Relaxed structures: Hf3ZrO8

One point defect at a time was put into Hf3ZrO8: O vacancy (site 5 of 6); O vacancy (site 6 of 6); Hf vacancy (site 1 of 2). The perfect cell has 24 atoms. Its lattice was held, and the atoms relaxed.

Hf3ZrO8 (Pmm2), relaxed in PBE (Quantum ESPRESSO):
{"group": "Pmm2", "cell": {"a": 3.608, "b": 7.214, "c": 5.251}, "sites": [["Hf", "1a", 0, 0, 0.9983], ["Hf", "2h", 0.5, 0.2492, 0.5], ["O", "1c", 0.5, 0, 0.3033], ["O", "1c", 0.5, 0, 0.8037], ["O", "1d", 0.5, 0.5, 0.3072], ["O", "1d", 0.5, 0.5, 0.8044], ["O", "2g", 0, 0.2479, 0.6948], ["O", "2g", 0, 0.2491, 0.1959], ["Zr", "1b", 0, 0.5, 0.0016]]}

A neutral O vacancy (site 5 of 6) in Hf3ZrO8 (Pmm2), 24-atom cell, relaxed in PBE (Quantum ESPRESSO):
23
Lattice="-3.6076 0 -5.2506 3.6076 0 -5.2506 0 -7.2135 0" pbc="T T T"
Hf -0.007 0 -10.486
O -0.012 -5.423 -9.474
O -0.012 -1.791 -9.474
Hf -1.804 -5.388 -7.869
Hf -1.804 -1.826 -7.869
O 0.023 -5.337 -6.848
O 0.023 -1.877 -6.848
O -1.804 -3.607 -6.275
O -1.804 0 -6.298
O 1.804 0 -6.297
Zr 0.063 -3.607 -5.279
Zr 3.544 -3.607 -5.279
Hf 0.007 0 -5.235
O 0.012 -5.423 -4.223
O 0.012 -1.791 -4.223
O 1.804 -3.607 -3.705
O -1.804 0 -3.694
O 1.804 0 -3.637
O -1.804 -3.607 -3.503
Hf -1.804 -5.429 -2.637
Hf -1.804 -1.785 -2.637
O -0.023 -5.337 -1.597
O -0.023 -1.877 -1.597

A neutral O vacancy (site 6 of 6) in Hf3ZrO8 (Pmm2), 24-atom cell, relaxed in PBE (Quantum ESPRESSO):
23
Lattice="-3.6076 0 -5.2506 3.6076 0 -5.2506 0 -7.2135 0" pbc="T T T"
O 0.079 -5.393 -9.468
O 0.079 -1.82 -9.468
Hf -1.804 -5.415 -7.851
Hf -1.804 -1.798 -7.851
O -0.004 -5.427 -6.857
O -0.004 -1.787 -6.857
O 1.804 -3.607 -6.376
O -1.804 0 -6.281
O -1.804 -3.607 -6.241
O 1.804 0 -6.211
Zr 0.006 -3.607 -5.26
Hf -3.598 0 -5.248
Hf -0.01 0 -5.248
O -0.079 -5.393 -4.217
O -0.079 -1.82 -4.217
O 1.804 -3.607 -3.659
O -1.804 0 -3.627
O 1.804 0 -3.639
Hf -1.804 -5.364 -2.666
Hf -1.804 -1.849 -2.666
O 0.004 -5.427 -1.606
O 0.004 -1.787 -1.606
Zr -0.006 -3.607 -0.009

A neutral Hf vacancy (site 1 of 2) in Hf3ZrO8 (Pmm2), 24-atom cell, spin-polarized, relaxed in PBE (Quantum ESPRESSO):
23
Lattice="-3.6076 0 -5.2506 3.6076 0 -5.2506 0 -7.2135 0" pbc="T T T"
Hf 0.013 -6.968 -10.442
O -0.304 -5.193 -9.468
O -0.164 -1.766 -9.479
O 1.093 -0.196 -8.649
Hf -1.587 -1.68 -7.805
O -0.263 -6.11 -7.101
O 0.092 -1.807 -6.701
O -1.506 -3.795 -6.49
O 1.877 -3.496 -6.256
O 1.998 -0.276 -6.229
O -1.746 -0.185 -6.038
Zr -3.37 -3.656 -5.46
Hf 0.225 -7.184 -5.328
Zr 0.078 -3.402 -5.184
O 0.176 -5.343 -4.482
O -0.38 -1.561 -4.126
O -1.797 -3.416 -3.914
O 1.623 -7.208 -3.627
O 1.483 -3.327 -3.63
Hf 1.646 -5.227 -2.846
Hf -1.631 -1.917 -2.397
O 0.237 -1.988 -1.596
O 0.212 -5.457 -1.425
